Relaxed structures: BiSbTe3

In a sheet of BiSbTe3, every Te atom was replaced by S or Se. Each began in the structure of BiSbTe3, and the atoms and the in-plane lattice relaxed within its symmetry.

A sheet of BiSbS3, relaxed in PBEsol (VASP):
10
Lattice="3.9214 0 0 0 6.8095 0 0 0 19.6309" pbc="T T F"
S 0 4.447 6.536
S 1.961 1.221 6.571
Sb 0 2.285 8.001
Bi 1.961 5.667 7.981
S 0 0 9.815
S 1.961 3.405 9.815
Bi 1.961 1.142 11.649
Sb 0 4.524 11.63
S 0 2.363 13.095
S 1.961 5.588 13.06

A sheet of BiSbSe3, relaxed in PBEsol (VASP):
10
Lattice="4.0512 0 0 0 7.034 0 0 0 19.9704" pbc="T T F"
Se 0 4.599 6.512
Se 2.026 1.254 6.554
Sb 0 2.358 8.11
Bi 2.026 5.857 8.069
Se 0 0 9.985
Se 2.026 3.517 9.985
Bi 2.026 1.177 11.901
Sb 0 4.676 11.86
Se 2.026 5.78 13.416
Se 0 2.435 13.458
